Relaxed structures: BaSrZrTiO6

In BaSrZrTiO6, every Ba atom was replaced by Ca or Pb. Each began in the structure of BaSrZrTiO6, and the atoms and the lattice relaxed within its symmetry.

SrCaZrTiO6 (Pmm2), unstable to distortion according to a learned potential, relaxed in PBEsol (VASP):
{"group": "Pmm2", "cell": {"a": 5.579, "b": 5.59, "c": 4.193}, "sites": [["Ca", "1d", 0.5, 0.5, 0.1196], ["O", "1b", 0, 0.5, 0.9562], ["O", "1c", 0.5, 0, 0.9874], ["O", "4i", 0.2427, 0.2595, 0.448], ["Sr", "1a", 0, 0, 0.0434], ["Ti", "1b", 0, 0.5, 0.5314], ["Zr", "1c", 0.5, 0, 0.512]]}

SrPbZrTiO6 (Pmm2), held on the lattice of BaSrZrTiO6, relaxed in PBEsol (VASP):
{"group": "Pmm2", "cell": {"a": 5.694, "b": 5.702, "c": 4.143}, "sites": [["O", "1b", 0, 0.5, 0.0113], ["O", "1c", 0.5, 0, 0.0398], ["O", "4i", 0.2555, 0.2388, 0.542], ["Pb", "1d", 0.5, 0.5, 0.9129], ["Sr", "1a", 0, 0, 0.9618], ["Ti", "1c", 0.5, 0, 0.4698], ["Zr", "1b", 0, 0.5, 0.4943]]}
